Relaxed structures: Ta6Fe7

Films of Ta6Fe7 with (10-11) faces were cut to different thicknesses. Each has the bulk's composition, and bare surfaces. The in-plane lattice was held at the bulk's, and all atoms relaxed.

Ta6Fe7 (R-3m), spin-polarized, relaxed in r2SCAN:
{"group": "R-3m", "cell": {"a": 4.883, "c": 26.923}, "sites": [["Fe", "3a", 0, 0, 0], ["Fe", "18h", 0.0016, 0.5008, 0.4078], ["Ta", "6c", 0, 0, 0.1679], ["Ta", "6c", 0, 0, 0.3483], ["Ta", "6c", 0, 0, 0.4519]]}

The (10-11) surface of Ta6Fe7 (R-3m), 4.1 Å film, spin-polarized, relaxed in r2SCAN:
13
Lattice="9.4065 0.002 0 -1.2683 4.7152 0 0 0 16.6967" pbc="T T F"
Fe 6.415 1.725 6.664
Ta 4.495 3.737 6.743
Ta 7.184 4.46 7.087
Ta 3.933 1.058 7.731
Fe 1.124 1.545 7.792
Fe 0.479 3.942 7.792
Fe 8.138 2.189 8.348
Fe 6.39 0.433 8.905
Fe 5.745 2.831 8.905
Ta 2.936 3.318 8.966
Ta 7.823 4.632 9.609
Ta 2.373 0.638 9.954
Fe 0.454 2.65 10.033

The (10-11) surface of Ta6Fe7 (R-3m), 4.1 Å film, spin-polarized, relaxed in PBEsol:
13
Lattice="9.2388 0.0009 0 -1.2462 4.633 0 0 0 16.6967" pbc="T T F"
Fe 6.516 1.753 6.661
Ta 4.636 3.731 6.708
Ta 7.382 4.47 7.093
Ta 3.855 1.037 7.725
Fe 1.152 1.569 8.121
Fe 0.537 3.854 8.121
Fe 7.992 2.15 8.348
Fe 6.209 0.445 8.576
Fe 5.594 2.73 8.576
Ta 2.891 3.262 8.972
Ta 7.356 4.463 9.604
Ta 2.11 0.568 9.989
Fe 0.23 2.546 10.036

The (10-11) surface of Ta6Fe7 (R-3m), 8.2 Å film, spin-polarized, relaxed in r2SCAN:
26
Lattice="9.4065 0.002 0 -1.2683 4.7152 0 0 0 20.8019" pbc="T T F"
Fe 6.411 1.724 6.53
Ta 4.485 3.735 6.651
Ta 7.186 4.461 7.035
Ta 3.902 1.049 7.684
Fe 1.112 1.528 7.851
Fe 0.46 3.952 7.851
Fe 8.157 2.194 8.233
Fe 6.437 0.464 8.739
Fe 5.801 2.828 8.739
Ta 3.051 3.349 9.027
Ta 7.671 4.591 9.789
Fe 0.42 2.641 9.967
Ta 2.194 0.59 10.166
Ta 4.674 1.257 10.636
Fe 5.18 3.922 10.835
Ta 7.336 1.973 11.013
Ta 2.549 3.214 11.775
Fe 0.431 1.384 12.063
Fe -0.201 3.735 12.063
Fe 6.85 4.371 12.569
Fe 5.756 0.32 12.951
Fe 5.14 2.611 12.951
Ta 2.967 0.798 13.118
Ta 7.821 2.104 13.767
Ta 1.115 2.828 14.151
Fe 0.458 0.123 14.272

The (10-11) surface of Ta6Fe7 (R-3m), 8.2 Å film, spin-polarized, relaxed in PBEsol:
26
Lattice="9.2388 0.0009 0 -1.2462 4.633 0 0 0 20.8019" pbc="T T F"
Fe 6.285 1.69 6.718
Ta 4.512 3.698 6.722
Ta 7.228 4.428 7.132
Ta 3.777 1.016 7.67
Fe 1.113 1.519 8.003
Fe 0.478 3.877 8.003
Fe 8.031 2.16 8.296
Fe 6.322 0.452 8.711
Fe 5.696 2.78 8.711
Ta 2.916 3.268 9.017
Ta 7.53 4.509 9.834
Fe 0.412 2.595 10.041
Ta 2.124 0.571 10.22
Ta 4.622 1.243 10.582
Fe 5.088 3.853 10.761
Ta 7.209 1.939 10.968
Ta 2.584 3.179 11.785
Fe 0.424 1.362 12.091
Fe -0.196 3.667 12.091
Fe 6.707 4.288 12.506
Fe 5.633 0.295 12.799
Fe 5.021 2.57 12.799
Ta 2.969 0.799 13.132
Ta 7.51 2.02 13.67
Fe 0.461 0.124 14.084
Ta 0.988 2.75 14.08

The (10-11) surface of Ta6Fe7 (R-3m), 12.3 Å film, spin-polarized, relaxed in r2SCAN:
39
Lattice="9.4065 0.002 0 -1.2683 4.7152 0 0 0 24.9072" pbc="T T F"
Fe 6.412 1.725 6.498
Ta 4.486 3.735 6.615
Ta 7.203 4.466 7.012
Ta 3.896 1.048 7.65
Fe 1.113 1.527 7.833
Fe 0.461 3.952 7.833
Fe 8.159 2.195 8.207
Fe 6.44 0.462 8.697
Fe 5.802 2.831 8.697
Ta 3.04 3.346 8.982
Ta 7.672 4.592 9.754
Fe 0.415 2.64 9.963
Ta 2.194 0.59 10.145
Ta 4.667 1.255 10.577
Fe 5.167 3.918 10.772
Ta 7.331 1.972 10.998
Ta 2.55 3.214 11.741
Fe 0.434 1.386 12.055
Fe -0.197 3.734 12.055
Fe 6.869 4.376 12.454
Fe 5.797 0.3 12.852
Fe 5.165 2.648 12.852
Ta 3.049 0.82 13.167
Ta 7.675 2.064 13.909
Fe 0.432 0.116 14.135
Ta 0.933 2.779 14.33
Ta 3.405 3.444 14.763
Fe 5.184 1.394 14.944
Ta 6.065 4.16 15.153
Ta 2.559 0.688 15.925
Fe -0.203 1.203 16.21
Fe -0.84 3.573 16.21
Fe 6.847 1.842 16.7
Fe 5.139 0.082 17.074
Fe 4.487 2.507 17.074
Ta 1.703 2.986 17.257
Ta 6.535 4.286 17.895
Ta 1.114 0.3 18.292
Fe 8.594 2.312 18.409

The (10-11) surface of Ta6Fe7 (R-3m), 12.3 Å film, spin-polarized, relaxed in PBEsol:
39
Lattice="9.2388 0.0009 0 -1.2462 4.633 0 0 0 24.9072" pbc="T T F"
Fe 6.278 1.689 6.729
Ta 4.502 3.695 6.737
Ta 7.218 4.426 7.144
Ta 3.766 1.013 7.662
Fe 1.093 1.522 8.01
Fe 0.462 3.865 8.01
Fe 8.028 2.159 8.309
Fe 6.316 0.454 8.718
Fe 5.691 2.775 8.718
Ta 2.891 3.262 9.007
Ta 7.507 4.503 9.838
Fe 0.4 2.592 10.046
Ta 2.114 0.569 10.208
Ta 4.62 1.243 10.576
Fe 5.071 3.848 10.772
Ta 7.209 1.939 11.025
Ta 2.559 3.172 11.77
Fe 0.43 1.364 12.093
Fe -0.19 3.669 12.093
Fe 6.746 4.299 12.454
Fe 5.689 0.294 12.814
Fe 5.069 2.6 12.814
Ta 2.94 0.791 13.138
Ta 7.529 2.025 13.882
Fe 0.428 0.115 14.135
Ta 0.879 2.721 14.331
Ta 3.385 3.395 14.699
Fe 5.099 1.372 14.861
Ta 5.985 4.094 15.069
Ta 2.609 0.702 15.9
Fe -0.192 1.188 16.189
Fe -0.816 3.509 16.189
Fe 6.71 1.805 16.598
Fe 5.037 0.099 16.897
Fe 4.407 2.442 16.897
Ta 1.733 2.95 17.245
Ta 6.273 4.172 17.763
Ta 0.997 0.268 18.17
Fe 8.46 2.275 18.178
